Computed properties of Mg2CoZn3 (R-3m)

The starting structure is a calculated one from the Alexandria database (agm005843745).

Method
We optimised the atoms and lattice with plane-wave r2SCAN in our DFT code, keeping the symmetry. For comparison we relaxed it with the hybrid HSE06 (our DFT code), PBEsol (our DFT code) and the machine-learned potential MACE-MPA-0.

Computing times, on virtual CPUs of a shared AMD EPYC server
Method | k-points | One run
r2SCAN (our DFT code) | 9×9×9 | 48 s on 1 CPU
r2SCAN (GPAW) | 9×9×9 | not given
PBEsol (our DFT code) | 9×9×9 | 28 s on 1 CPU
SCAN+rVV10 (VASP) | 9×9×9 | not given
r2SCAN+rVV10 (our DFT code) | 9×9×9 | 34 s on 1 CPU
HISS (our DFT code) | 7×7×7 | 68 s on 4 CPUs
HSE06 (our DFT code) | 7×7×7 | 83 s on 4 CPUs
MACE-MPA-0 | n/a | under 1 s on 1 CPU
PBEsol+DMFT (w2dynamics) | 8×8×8 | not given
One run is the wall time to compute the 6-atom cell from scratch, at fixed geometry with those k-points, plus any analysis of its bands, orbitals and charges, which differs between methods. DMFT's k-points and times are for primitive cells, which can have fewer atoms, and one run covers its bands and all the iterations of its loop.

The properties listed below are for a state with no moment on Co. HSE06 tends to make a metal's bands too wide and its moments too large, so a GGA is often nearer to measurement. The density of states is a broadened average over interpolated bands, and can be 20% or more from the value at the Fermi level itself. The k-mesh alone can make changes of about 3% in the density of states, so its trend here is hardly resolved.

Structure
{"space_group": "R-3m (No. 166, hexagonal axes)", "abc_angstrom": [5.022, 5.022, 12.221], "angles": [90, 90, 120], "sites": [["Mg", "6c", 0, 0, 0.3695], ["Co", "3a", 0, 0, 0], ["Zn", "9d", 0, 0.5, 0.5]]}

Properties
Property | r2SCAN | HSE06 | PBEsol | MACE-MPA-0
Formation energy (eV/atom) | −0.115 | −0.002 | −0.158 | −0.148
Volume per atom (Å³) | 14.83 | 15.18 | 14.69 | 15.44
Bulk modulus (GPa) | n/a | 88 | 96 | 77
Density of states at E_F (states/eV per atom) | 0.48 | 0.43 | 0.51 | n/a
Shear modulus (GPa) | n/a | 54 | 58 | 46
Debye temperature from elasticity (K) | n/a | 416 | 430 | 384
Highest phonon at Γ (cm⁻¹) | n/a | 300 | 311 | 288

It has no band gap in r2SCAN. It has none in HISS or HSE06 either. Dynamical mean-field theory (PBEsol+DMFT in w2dynamics; U = 7.3 eV and J = 0.88 eV on Co d) describes the paramagnet at 600 K. Such results depend on U and J. The paramagnet is a Fermi liquid. It has a mass enhancement of 1.4 and no large unscreened d moment.

Stability
At 0 K, PBEsol finds no imaginary vibration at the zone centre.